Trigonal NaSr2AgCl6 from first principles

NaSr2AgCl6 was derived from NaSr2TlCl6 (R3) by replacing Tl by Ag.

Method
Structure relaxed by r2SCAN in our DFT code. Also run on that structure: the hybrid HSE06 (VASP). Relaxed separately: PBEsol (our DFT code).

Computing times, on virtual CPUs of a shared AMD EPYC server
Method | k-points | One run
r2SCAN (our DFT code) | 4×4×4 | 45 s on 1 CPU
PBEsol (our DFT code) | 4×4×4 | 25 s on 1 CPU
TPSS (VASP) | 4×4×4 | not given
DD-r2SCANH (VASP) | 2×2×2 | not given
HSE06 (VASP) | 2×2×2 | not given
One run is the wall time to compute the 10-atom cell from scratch, at fixed geometry with those k-points, plus any analysis of its bands, orbitals and charges, which differs between methods. One run of DD-r2SCANH (VASP) leaves out the run for its permittivity.

Structure
{"space_group": "R3 (No. 146, hexagonal axes)", "abc_angstrom": [7.147, 7.147, 19.201], "angles": [90, 90, 120], "sites": [["Na", "3a", 0, 0, 0.0009], ["Cl", "9b", 0.0209, 0.3736, 0.2659], ["Cl", "9b", 0.2931, 0.3138, 0.0994], ["Sr", "3a", 0, 0, 0.202], ["Sr", "3a", 0, 0, 0.701], ["Ag", "3a", 0, 0, 0.4998]]}

Na has 6 Cl at 2.74 to 2.88 Å; Sr has 6 Cl at 2.87 to 2.93 Å; Ag has 6 Cl at 2.72 to 2.89 Å.

Properties
Property | r2SCAN | HSE06 | PBEsol
Band gap (eV) | 4.09 | 5.06 | 3.38
Formation energy (eV/atom) | −2.219 | n/a | −1.958
Volume per atom (Å³) | 28.32 | n/a | 27.42
Mean static permittivity | 6.4 | n/a | 6.9
Bulk modulus (GPa) | n/a | n/a | 28
Harmonic-mean electron mass (m_e) | 0.464 | n/a | 0.431

In r2SCAN the gap is nearly direct; the valence edge is mainly Ag d and Cl p; the conduction edge is mainly Ag s, Sr s and Cl s. The hybrid DD-r2SCANH in the program VASP disagrees on the band gap, giving 7.06 eV.

Stability
At 0 K, r2SCAN finds no imaginary vibration at the zone centre.